LaFe2SbO6 (R32)

This crystal was modelled from LaSc2BiO6 (R32; itself made from LaAlO3 by substitution) by replacing Bi by Lu, then replacing Lu by Sb, then replacing Sc by Fe.

VASP relaxed the cell in PBE, with PBE PAW potentials (O, Fe, Sb, La), a 520 eV cutoff, Gaussian smearing of 0.1 eV. That geometry also served for r2SCAN (VASP). A copy was also relaxed with the machine-learned potential SevenNet-0.

Computing times, on virtual CPUs of a shared server
Method | k-points | One run
PBE (VASP) | 7×7×7 | 3.4 min on 4 CPUs
r2SCAN (VASP) | 7×7×7 | 8.8 min on 4 CPUs
SevenNet-0 | n/a | under 1 s on 1 CPU
One run is the wall time to compute the 10-atom cell from scratch, at fixed geometry with those k-points, plus any analysis of its bands, orbitals and charges, which differs between methods.

A machine-learned potential finds that this structure, once disturbed, distorts and gains at least 58 meV per atom. The density of states is a broadened average over interpolated bands, and can be 20% or more from the value at the Fermi level itself. PBE often misses the gap of magnetic compounds like this one. Bulk LaFe2SbO6 was computed with parallel spins. At its relaxed geometry under PBE, one antiparallel start ends about 45 meV per magnetic atom lower, so the moment, gap and stability given are not the ground state's.

Method | Formation energy (eV/atom) | Spin moment per atom (μB) | Volume per atom (Å³) | Density of states at E_F (states/eV per atom)
PBE | −1.718 | 0.65 | 11.60 | 0.59
SevenNet-0 | n/a | n/a | 12.17 | n/a
r2SCAN | n/a | 0.95 | n/a | 0.28

It has no band gap in PBE, and the states at the Fermi level are mainly Fe d. In Quantum ESPRESSO, PBE gives a spin moment per atom of 0.76 μB and a density of states at E_F of 0.48 states/eV per atom.

At 0 K, SevenNet-0 finds it unstable, with imaginary vibration at the zone centre (down to 154i cm⁻¹).

The crystal is trigonal (R32). Its primitive cell in extended XYZ format, in Å:
10
Lattice="2.7595 1.5932 4.3972 -2.7595 1.5932 4.3972 0 -3.1864 4.3972" pbc="T T T"
O 1.553 -0.496 4.397
O -1.206 -1.097 4.397
O -0.347 1.593 4.397
O 1.144 1.982 6.596
O -2.288 0 6.596
O 1.144 -1.982 6.596
Fe 0 0 9.875
Fe 0 0 3.317
La 0 0 0
Sb 0 0 6.596